Relaxed structures: HfTiNbN3

In HfTiNbN3, every Hf atom was replaced by V or Ta. Each began in the structure of HfTiNbN3, and the atoms and the lattice relaxed within its symmetry.

VTiNbN3 (I4mm), unstable to distortion according to a learned potential, relaxed in r2SCAN:
{"group": "I4mm", "cell": {"a": 3.013, "c": 12.87}, "sites": [["N", "2a", 0, 0, 0.1713], ["N", "2a", 0, 0, 0.494], ["N", "2a", 0, 0, 0.8339], ["Nb", "2a", 0, 0, 0.6553], ["Ti", "2a", 0, 0, 0.3425], ["V", "2a", 0, 0, 0.0029]]}

VTiNbN3 (I4mm), unstable to distortion according to a learned potential, relaxed in PBEsol:
{"group": "I4mm", "cell": {"a": 2.997, "c": 12.7}, "sites": [["N", "2a", 0, 0, 0.168], ["N", "2a", 0, 0, 0.4962], ["N", "2a", 0, 0, 0.8357], ["Nb", "2a", 0, 0, 0.6608], ["Ti", "2a", 0, 0, 0.3395], ["V", "2a", 0, 0, 0.9999]]}

TaTiNbN3 (I4mm), unstable to distortion according to a learned potential, relaxed in r2SCAN:
{"group": "I4mm", "cell": {"a": 3.081, "c": 13.041}, "sites": [["N", "2a", 0, 0, 0.1697], ["N", "2a", 0, 0, 0.4939], ["N", "2a", 0, 0, 0.8367], ["Nb", "2a", 0, 0, 0.6682], ["Ta", "2a", 0, 0, 0.0024], ["Ti", "2a", 0, 0, 0.3291]]}

TaTiNbN3 (I4mm), held on the lattice of HfTiNbN3, relaxed in r2SCAN:
{"group": "I4mm", "cell": {"a": 3.109, "c": 13.369}, "sites": [["N", "2a", 0, 0, 0.1694], ["N", "2a", 0, 0, 0.4942], ["N", "2a", 0, 0, 0.837], ["Nb", "2a", 0, 0, 0.6679], ["Ta", "2a", 0, 0, 0.0036], ["Ti", "2a", 0, 0, 0.328]]}

TaTiNbN3 (I4mm), held on the lattice of HfTiNbN3, relaxed in PBEsol:
{"group": "I4mm", "cell": {"a": 3.096, "c": 13.177}, "sites": [["N", "2a", 0, 0, 0.1682], ["N", "2a", 0, 0, 0.4958], ["N", "2a", 0, 0, 0.8363], ["Nb", "2a", 0, 0, 0.6702], ["Ta", "2a", 0, 0, 0.0001], ["Ti", "2a", 0, 0, 0.3293]]}
